Relaxed structures: Sn2GeSi

In Sn2GeSi, a fraction x of the Si atoms was replaced by Pb. Every composition used one cell of 12 atoms with 3 of these sites, and the atoms and the lattice relaxed.

Sn2GeSi (C2), relaxed in PBE:
{"group": "C2", "cell": {"a": 6.141, "b": 6.136, "c": 6.148, "beta": 90.01}, "sites": [["Ge", "2a", 0, 0.5, 0], ["Si", "2b", 0, 0.9999, 0.5], ["Sn", "4c", 0.2499, 0.25, 0.745]]}

Sn2GePb (C2), relaxed in PBE:
{"group": "C2", "cell": {"a": 6.504, "b": 6.491, "c": 6.634, "beta": 90.05}, "sites": [["Ge", "2a", 0, 0.4997, 0], ["Pb", "2b", 0, 0.9999, 0.5], ["Sn", "4c", 0.2499, 0.7502, 0.2269]]}
